Relaxed structures: SiO2

Superlattices of SiO2 and GeO2 were built with (001) interfaces. Each has n planes of Si and then n of Ge, and n was varied. Each stands free: its atoms and lattice relaxed, so the two kinds of layer share one in-plane lattice. The two pure crystals are given unstrained, in the same structure.

SiGeO4 (F-43m), 1 + 1 superlattice, unstable to distortion according to a learned potential, relaxed in r2SCAN (VASP):
{"group": "F-43m", "cell": {"a": 7.664}, "sites": [["Ge", "4d", 0.25, 0.25, 0.75], ["O", "16e", 0.1209, 0.1209, 0.6209], ["Si", "4b", 0, 0, 0.5]]}

SiGeO4 (F-43m), 1 + 1 superlattice, unstable to distortion according to a learned potential, relaxed in PBEsol (VASP):
{"group": "F-43m", "cell": {"a": 7.684}, "sites": [["Ge", "4d", 0.25, 0.25, 0.75], ["O", "16e", 0.121, 0.121, 0.621], ["Si", "4b", 0, 0, 0.5]]}

SiGeO4 (F-43m), 1 + 1 superlattice, unstable to distortion according to a learned potential, relaxed in LDA (SIESTA):
{"group": "F-43m", "cell": {"a": 7.667}, "sites": [["Ge", "4d", 0.25, 0.25, 0.75], ["O", "16e", 0.1208, 0.1208, 0.6208], ["Si", "4b", 0, 0, 0.5]]}

SiGeO4 (Pmma), 2 + 2 superlattice, unstable to distortion according to a learned potential, relaxed in r2SCAN (VASP):
{"group": "Pmma", "cell": {"a": 5.388, "b": 5.416, "c": 7.706}, "sites": [["Ge", "2e", 0.25, 0, 0.6358], ["O", "2b", 0, 0.5, 0], ["O", "2c", 0, 0, 0.5], ["O", "4k", 0.25, 0.2571, 0.7656], ["Si", "2f", 0.25, 0.5, 0.8847]]}

SiGeO4 (Pmma), 2 + 2 superlattice, unstable to distortion according to a learned potential, relaxed in PBEsol (VASP):
{"group": "Pmma", "cell": {"a": 5.406, "b": 5.43, "c": 7.724}, "sites": [["Ge", "2e", 0.25, 0, 0.6353], ["O", "2b", 0, 0.5, 0], ["O", "2c", 0, 0, 0.5], ["O", "4k", 0.25, 0.2566, 0.765], ["Si", "2f", 0.25, 0.5, 0.8842]]}

SiGeO4 (Pmma), 2 + 2 superlattice, unstable to distortion according to a learned potential, relaxed in LDA (SIESTA):
{"group": "Pmma", "cell": {"a": 5.395, "b": 5.42, "c": 7.709}, "sites": [["Ge", "2e", 0.25, 0, 0.6363], ["O", "2b", 0, 0.5, 0], ["O", "2c", 0, 0, 0.5], ["O", "4k", 0.25, 0.2565, 0.7666], ["Si", "2f", 0.25, 0.5, 0.885]]}

GeO2 (Fd-3m), unstable to distortion according to a learned potential, relaxed in LDA (SIESTA):
{"group": "Fd-3m", "origin": 2, "cell": {"a": 7.949}, "sites": [["Ge", "8a", 0.125, 0.125, 0.125], ["O", "16c", 0, 0, 0]]}
